Tetragonal Th2GaH4 from first principles

Th2GaH4 was modelled from Th2AlH4 (I4/mcm) by replacing Al by Ga.

Method
The DFT code relaxed the cell in r2SCAN, with the DFT code's soft PAW datasets, plane waves to 500 eV, Gaussian smearing of 0.1 eV. A copy was also relaxed with PBEsol and the machine-learned potential MACE-MPA-0.

Computing times, on virtual CPUs of a shared Intel Xeon (Granite Rapids) server
Method | k-points | One run
r2SCAN | 6×6×6 | 76 s on 1 CPU
PBEsol | 6×6×6 | 49 s on 1 CPU
r2SCAN+SOC | 6×6×6 | 2.2 min on 4 CPUs
MACE-MPA-0 | n/a | under 1 s on 1 CPU
One run is the wall time to compute the 14-atom cell from scratch, at fixed geometry with those k-points, plus any analysis of its bands, orbitals and charges, which differs between methods.

The density of states is a broadened average over interpolated bands, and can be 20% or more from the value at the Fermi level itself.

Structure
{"space_group": "I4/mcm (No. 140)", "abc_angstrom": [7.55, 7.55, 6.531], "angles": [90, 90, 90], "sites": [["H", "16l", 0.1274, 0.3726, 0.1509], ["Ga", "4a", 0, 0, 0.25], ["Th", "8h", 0.3342, 0.1658, 0]]}

Properties
Property | Method and value
Formation energy (eV/atom) | r2SCAN gives −0.591, PBEsol gives −0.590, MACE-MPA-0 gives −0.575
Volume per atom (Å³) | r2SCAN gives 13.30, PBEsol gives 12.86, MACE-MPA-0 gives 13.42
Bulk modulus (GPa) | r2SCAN gives 104, PBEsol gives 108, MACE-MPA-0 gives 99
Density of states within 0.4 eV of E_F (states/eV per atom) | r2SCAN gives 0.24, PBEsol gives 0.28
Shear modulus (GPa) | r2SCAN gives 68, PBEsol gives 66, MACE-MPA-0 gives 56
Debye temperature from elasticity (K) | r2SCAN gives 370, PBEsol gives 362, MACE-MPA-0 gives 339

It has no band gap in r2SCAN, and the states at the Fermi level are mainly Th d and Th f.

Stability
At 0 K, PBEsol finds it unstable, with imaginary vibration at the zone centre (down to 40i cm⁻¹).